Relaxed structures: InSb3SeTe5

Sheets with different numbers of (001) layers were taken from layered InSb3SeTe5, stacked as in the bulk. Indices refer to the conventional cell of the ordered crystal (Pm). Each sheet stands free in vacuum, and its atoms and in-plane lattice relaxed.

A sheet of InSb3SeTe5 (Pm), 1 layer, relaxed in PBE+D3(BJ) (GPAW):
10
Lattice="7.2327 0 0 0 4.1918 0 0 0 20.1842" pbc="T T F"
Te 2.339 0 6.503
Te 5.98 2.096 6.488
In 4.819 0 8.115
Sb 1.105 2.096 8.169
Se 7.188 0 10.032
Te 3.696 2.096 9.991
Sb 6.11 2.096 11.83
Sb 2.411 0 11.974
Te 4.871 0 13.587
Te 1.261 2.096 13.704

A sheet of InSb3SeTe5 (Pm), 2 layers, relaxed in PBE+D3(BJ) (GPAW):
20
Lattice="7.2531 0 0 0 4.2054 0 0 0 29.9702" pbc="T T F"
Te 2.359 0 6.49
Te 6.009 2.103 6.473
In 4.852 0 8.098
Sb 1.124 2.103 8.147
Se 7.227 0 10.007
Te 3.716 2.103 9.965
Sb 6.145 2.103 11.787
Sb 2.443 0 11.942
Te 4.913 0 13.552
Te 1.269 2.103 13.672
Te 0.106 0 16.323
Te 3.766 2.103 16.302
In 2.601 0 17.936
Sb 6.119 2.103 17.997
Se 4.975 0 19.843
Te 1.468 2.103 19.799
Sb 3.882 2.103 21.637
Sb 0.174 0 21.784
Te 2.646 0 23.385
Te 6.283 2.103 23.506
